Relaxed structures: CuSbS2

Biaxial strain was applied to CuSbS2 in the (100) plane. Positive strain is tensile. The atoms and the rest of the lattice relaxed, so that the only stress is the imposed one.

CuSbS2 (Pnma), -2.4% biaxial strain in the (100) plane, relaxed in r2SCAN:
{"group": "Pnma", "cell": {"a": 6.156, "b": 3.701, "c": 14.213}, "sites": [["Cu", "4c", 0.2479, 0.25, 0.8256], ["S", "4c", 0.1158, 0.75, 0.9017], ["S", "4c", 0.1166, 0.25, 0.6774], ["Sb", "4c", 0.2265, 0.75, 0.5611]]}

CuSbS2 (Pnma), -2.4% biaxial strain in the (100) plane, relaxed in PBEsol:
{"group": "Pnma", "cell": {"a": 6.111, "b": 3.673, "c": 13.8}, "sites": [["Cu", "4c", 0.2475, 0.25, 0.8271], ["S", "4c", 0.114, 0.25, 0.6771], ["S", "4c", 0.1153, 0.75, 0.9037], ["Sb", "4c", 0.2191, 0.75, 0.5547]]}

CuSbS2 (Pnma), -1.2% biaxial strain in the (100) plane, relaxed in r2SCAN:
{"group": "Pnma", "cell": {"a": 6.116, "b": 3.746, "c": 14.387}, "sites": [["Cu", "4c", 0.247, 0.25, 0.826], ["S", "4c", 0.1192, 0.25, 0.6777], ["S", "4c", 0.1193, 0.75, 0.9011], ["Sb", "4c", 0.228, 0.75, 0.5636]]}

CuSbS2 (Pnma), -1.2% biaxial strain in the (100) plane, relaxed in PBEsol:
{"group": "Pnma", "cell": {"a": 6.059, "b": 3.719, "c": 13.97}, "sites": [["Cu", "4c", 0.2467, 0.25, 0.8277], ["S", "4c", 0.1177, 0.25, 0.6773], ["S", "4c", 0.12, 0.75, 0.9038], ["Sb", "4c", 0.2204, 0.75, 0.5569]]}

CuSbS2 (Pnma), +1.2% biaxial strain in the (100) plane, relaxed in r2SCAN:
{"group": "Pnma", "cell": {"a": 6.055, "b": 3.837, "c": 14.737}, "sites": [["Cu", "4c", 0.2464, 0.25, 0.8263], ["S", "4c", 0.1238, 0.25, 0.6785], ["S", "4c", 0.1257, 0.75, 0.8986], ["Sb", "4c", 0.232, 0.75, 0.5689]]}

CuSbS2 (Pnma), +1.2% biaxial strain in the (100) plane, relaxed in PBEsol:
{"group": "Pnma", "cell": {"a": 5.972, "b": 3.809, "c": 14.309}, "sites": [["Cu", "4c", 0.2473, 0.25, 0.8287], ["S", "4c", 0.1256, 0.25, 0.6779], ["S", "4c", 0.1292, 0.75, 0.9033], ["Sb", "4c", 0.2243, 0.75, 0.5615]]}

CuSbS2 (Pnma), +2.4% biaxial strain in the (100) plane, relaxed in r2SCAN:
{"group": "Pnma", "cell": {"a": 6.032, "b": 3.883, "c": 14.912}, "sites": [["Cu", "4c", 0.2462, 0.25, 0.826], ["S", "4c", 0.1255, 0.25, 0.6789], ["S", "4c", 0.1282, 0.75, 0.8966], ["Sb", "4c", 0.2343, 0.75, 0.5718]]}

CuSbS2 (Pnma), +2.4% biaxial strain in the (100) plane, relaxed in PBEsol:
{"group": "Pnma", "cell": {"a": 5.937, "b": 3.854, "c": 14.479}, "sites": [["Cu", "4c", 0.2484, 0.25, 0.829], ["S", "4c", 0.1295, 0.25, 0.6783], ["S", "4c", 0.1337, 0.75, 0.9026], ["Sb", "4c", 0.227, 0.75, 0.564]]}

CuSbS2 (Pnma), +2.4% biaxial strain in the (100) plane, other dimensions held, relaxed in r2SCAN:
{"group": "Pnma", "cell": {"a": 6.083, "b": 3.883, "c": 14.912}, "sites": [["Cu", "4c", 0.2468, 0.25, 0.8259], ["S", "4c", 0.1239, 0.25, 0.6789], ["S", "4c", 0.1268, 0.75, 0.896], ["Sb", "4c", 0.236, 0.75, 0.5722]]}

CuSbS2 (Pnma), +2.4% biaxial strain in the (100) plane, other dimensions held, relaxed in PBEsol:
{"group": "Pnma", "cell": {"a": 6.012, "b": 3.854, "c": 14.479}, "sites": [["Cu", "4c", 0.2496, 0.25, 0.8288], ["S", "4c", 0.1271, 0.25, 0.6785], ["S", "4c", 0.1321, 0.75, 0.9018], ["Sb", "4c", 0.2298, 0.75, 0.5645]]}
